Relaxed structures: SrPtAs

A uniaxial stress strained SrPtAs along [1-100]. Positive strain is tensile. Indices refer to the conventional cell of the ordered crystal (P63/mmc). The atoms and the rest of the lattice relaxed, so that the only stress is the imposed one.

SrPtAs (P63/mmc), -1.2% uniaxial strain along [1-100], relaxed in PBE:
{"group": "Cmcm", "cell": {"a": 4.323, "b": 7.351, "c": 9.123}, "sites": [["As", "4c", 0, 0.3327, 0.25], ["Pt", "4c", 0, 0.3318, 0.75], ["Sr", "4a", 0, 0, 0]]}

SrPtAs (P63/mmc), -2.4% uniaxial strain along [1-100], relaxed in PBE:
{"group": "Cmcm", "cell": {"a": 4.351, "b": 7.261, "c": 9.144}, "sites": [["As", "4c", 0, 0.332, 0.25], ["Pt", "4c", 0, 0.3301, 0.75], ["Sr", "4a", 0, 0, 0]]}

SrPtAs (P63/mmc), -3.6% uniaxial strain along [1-100], relaxed in PBE:
{"group": "Cmcm", "cell": {"a": 4.378, "b": 7.172, "c": 9.172}, "sites": [["As", "4c", 0, 0.3312, 0.25], ["Pt", "4c", 0, 0.3284, 0.75], ["Sr", "4a", 0, 0, 0]]}

SrPtAs (P63/mmc), -3.6% uniaxial strain along [1-100], other dimensions held, relaxed in PBE:
{"group": "Cmcm", "cell": {"a": 4.295, "b": 7.172, "c": 9.099}, "sites": [["As", "4c", 0, 0.3317, 0.25], ["Pt", "4c", 0, 0.3301, 0.75], ["Sr", "4a", 0, 0, 0]]}
